Relaxed structures: Cd2Zn3S3Se2

The amount of Al in Cd2Zn3S3Se2 was varied, by putting it in place of one Cd atom (next to 4 S) in cells of 40 and 20 atoms. In each cell the atoms and the lattice relaxed.

Cd2Zn3S3Se2 (R3m), relaxed in r2SCAN (our DFT code):
{"group": "R3m", "cell": {"a": 4.004, "c": 49.846}, "sites": [["Cd", "3a", 0, 0, 0.2003], ["Cd", "3a", 0, 0, 0.6038], ["S", "3a", 0, 0, 0.2508], ["S", "3a", 0, 0, 0.4478], ["S", "3a", 0, 0, 0.6548], ["Se", "3a", 0, 0, 0.051], ["Se", "3a", 0, 0, 0.8438], ["Zn", "3a", 0, 0, 0.0019], ["Zn", "3a", 0, 0, 0.401], ["Zn", "3a", 0, 0, 0.7948]]}

Cd2Zn3S3Se2 (R3m), relaxed in PBEsol (our DFT code):
{"group": "R3m", "cell": {"a": 3.976, "c": 49.456}, "sites": [["Cd", "3a", 0, 0, 0.3962], ["Cd", "3a", 0, 0, 0.7995], ["S", "3a", 0, 0, 0.3454], ["S", "3a", 0, 0, 0.5521], ["S", "3a", 0, 0, 0.7492], ["Se", "3a", 0, 0, 0.1561], ["Se", "3a", 0, 0, 0.949], ["Zn", "3a", 0, 0, 0.2052], ["Zn", "3a", 0, 0, 0.599], ["Zn", "3a", 0, 0, 0.9983]]}

Cd2Zn3S3Se2 (R3m), relaxed in LDA (SIESTA):
{"group": "R3m", "cell": {"a": 3.922, "c": 48.87}, "sites": [["Cd", "3a", 0, 0, 0.2008], ["Cd", "3a", 0, 0, 0.6039], ["S", "3a", 0, 0, 0.251], ["S", "3a", 0, 0, 0.4481], ["S", "3a", 0, 0, 0.6548], ["Se", "3a", 0, 0, 0.0508], ["Se", "3a", 0, 0, 0.8438], ["Zn", "3a", 0, 0, 0.0012], ["Zn", "3a", 0, 0, 0.4013], ["Zn", "3a", 0, 0, 0.7943]]}

Al substituting for Cd (next to 4 S) in Cd2Zn3S3Se2 (R3m), 12.5% Al, relaxed in r2SCAN (our DFT code):
{"group": "R3m", "cell": {"a": 8.012, "c": 49.667}, "sites": [["Al", "3a", 0, 0, 0.6036], ["Cd", "3a", 0, 0, 0.1989], ["Cd", "9b", 0.0066, 0.5033, 0.2011], ["Cd", "9b", 0.1688, 0.3376, 0.9375], ["S", "3a", 0, 0, 0.2498], ["S", "3a", 0, 0, 0.4466], ["S", "3a", 0, 0, 0.6501], ["S", "9b", 0.0013, 0.5006, 0.655], ["S", "9b", 0.0019, 0.5009, 0.4481], ["S", "9b", 0.0272, 0.5136, 0.2533], ["Se", "3a", 0, 0, 0.0516], ["Se", "3a", 0, 0, 0.8463], ["Se", "9b", 0.1679, 0.3357, 0.1767], ["Se", "9b", 0.1683, 0.3366, 0.3836], ["Zn", "3a", 0, 0, 0.0024], ["Zn", "3a", 0, 0, 0.3997], ["Zn", "3a", 0, 0, 0.796], ["Zn", "9b", 0.0011, 0.5005, 0.4012], ["Zn", "9b", 0.0032, 0.5016, 0.001], ["Zn", "9b", 0.1674, 0.3348, 0.1274]]}

Al substituting for Cd (next to 4 S) in Cd2Zn3S3Se2 (R3m), 12.5% Al, relaxed in PBEsol (our DFT code):
{"group": "R3m", "cell": {"a": 7.959, "c": 49.264}, "sites": [["Al", "3a", 0, 0, 0.8966], ["Cd", "3a", 0, 0, 0.3008], ["Cd", "9b", 0.0042, 0.5021, 0.8958], ["Cd", "9b", 0.17, 0.3401, 0.6321], ["S", "3a", 0, 0, 0.0532], ["S", "3a", 0, 0, 0.25], ["S", "3a", 0, 0, 0.8496], ["S", "9b", 0.1674, 0.3348, 0.1784], ["S", "9b", 0.1677, 0.3353, 0.3851], ["S", "9b", 0.1788, 0.3576, 0.5802], ["Se", "3a", 0, 0, 0.4484], ["Se", "3a", 0, 0, 0.6536], ["Se", "9b", 0.002, 0.501, 0.6564], ["Se", "9b", 0.0031, 0.5016, 0.4498], ["Zn", "3a", 0, 0, 0.1004], ["Zn", "3a", 0, 0, 0.4978], ["Zn", "3a", 0, 0, 0.7039], ["Zn", "9b", 0.0014, 0.5007, 0.706], ["Zn", "9b", 0.1673, 0.3346, 0.4321], ["Zn", "9b", 0.1679, 0.3358, 0.8326]]}

Al substituting for Cd (next to 4 S) in Cd2Zn3S3Se2 (R3m), 12.5% Al, relaxed in LDA (SIESTA):
{"group": "R3m", "cell": {"a": 7.859, "c": 48.704}, "sites": [["Al", "3a", 0, 0, 0.8964], ["Cd", "3a", 0, 0, 0.3006], ["Cd", "9b", 0.0037, 0.5018, 0.8957], ["Cd", "9b", 0.1702, 0.3404, 0.632], ["S", "3a", 0, 0, 0.0532], ["S", "3a", 0, 0, 0.25], ["S", "3a", 0, 0, 0.8489], ["S", "9b", 0.1676, 0.3352, 0.1782], ["S", "9b", 0.1679, 0.3357, 0.3848], ["S", "9b", 0.1774, 0.3549, 0.5803], ["Se", "3a", 0, 0, 0.4483], ["Se", "3a", 0, 0, 0.6537], ["Se", "9b", 0.0021, 0.501, 0.6568], ["Se", "9b", 0.0032, 0.5016, 0.4499], ["Zn", "3a", 0, 0, 0.1002], ["Zn", "3a", 0, 0, 0.498], ["Zn", "3a", 0, 0, 0.7041], ["Zn", "9b", 0.0015, 0.5007, 0.7066], ["Zn", "9b", 0.1676, 0.3351, 0.4317], ["Zn", "9b", 0.1677, 0.3353, 0.833]]}

Al substituting for Cd (next to 4 S) in Cd2Zn3S3Se2 (R3m), 25% Al, relaxed in r2SCAN (our DFT code):
20
Lattice="2.0051 3.4723 0.0005 2.0046 -3.472 0 -0.0043 -2.3172 -32.6278" pbc="T T T"
S 1.999 -3.475 -32.091
Cd 2.003 -3.473 -29.552
S 2.004 -1.158 -28.567
Cd 2.006 -1.156 -26.055
Se 2.007 1.158 -24.892
Zn 2.006 1.158 -22.461
S 2.005 -3.472 -21.766
Zn 2.004 -3.472 -19.452
Se 2.004 -1.158 -18.602
Zn 2.002 -1.159 -16.168
S 2.002 1.156 -15.479
Al 1.999 1.154 -13.16
S 1.999 -3.475 -12.62
Cd 2.001 -3.474 -10.021
Se 2.002 -1.159 -8.886
Zn 2.001 -1.159 -6.418
S 2.001 1.156 -5.762
Zn 2.002 1.156 -3.421
Se 2.002 -3.473 -2.601
Zn 2.003 -3.473 -0.142

Al substituting for Cd (next to 4 S) in Cd2Zn3S3Se2 (R3m), 25% Al, relaxed in PBEsol (our DFT code):
20
Lattice="1.9921 3.4504 0.0002 1.9921 -3.4504 0 -0.0014 -2.3011 -32.3929" pbc="T T T"
S 1.991 -3.451 -31.852
Cd 1.992 -3.451 -29.334
S 1.992 -1.15 -28.368
Cd 1.993 -1.15 -25.879
Se 1.993 1.15 -24.728
Zn 1.992 1.15 -22.306
S 1.992 -3.45 -21.626
Zn 1.992 -3.451 -19.322
Se 1.992 -1.15 -18.479
Zn 1.991 -1.151 -16.054
S 1.991 1.149 -15.385
Al 1.99 1.149 -13.068
S 1.99 -3.452 -12.512
Cd 1.992 -3.451 -9.942
Se 1.992 -1.15 -8.817
Zn 1.991 -1.151 -6.359
S 1.991 1.15 -5.716
Zn 1.991 1.15 -3.388
Se 1.991 -3.451 -2.571
Zn 1.992 -3.45 -0.124

Al substituting for Cd (next to 4 S) in Cd2Zn3S3Se2 (R3m), 25% Al, relaxed in LDA (SIESTA):
20
Lattice="1.9717 3.415 0.0001 1.9716 -3.4149 0 -0.0005 -2.2769 -31.8942" pbc="T T T"
S 1.968 -3.417 -31.378
Cd 1.971 -3.415 -28.89
S 1.971 -1.139 -27.948
Cd 1.968 -1.141 -25.492
Se 1.968 1.136 -24.345
Zn 1.971 1.138 -21.934
S 1.971 -3.415 -21.303
Zn 1.974 -3.414 -19.027
Se 1.974 -1.137 -18.187
Zn 1.975 -1.137 -15.768
S 1.975 1.14 -15.166
Al 1.975 1.14 -12.847
S 1.975 -3.413 -12.329
Cd 1.974 -3.414 -9.803
Se 1.974 -1.137 -8.679
Zn 1.971 -1.139 -6.238
S 1.971 1.138 -5.645
Zn 1.968 1.136 -3.351
Se 1.969 -3.417 -2.535
Zn 1.968 -3.417 -0.101
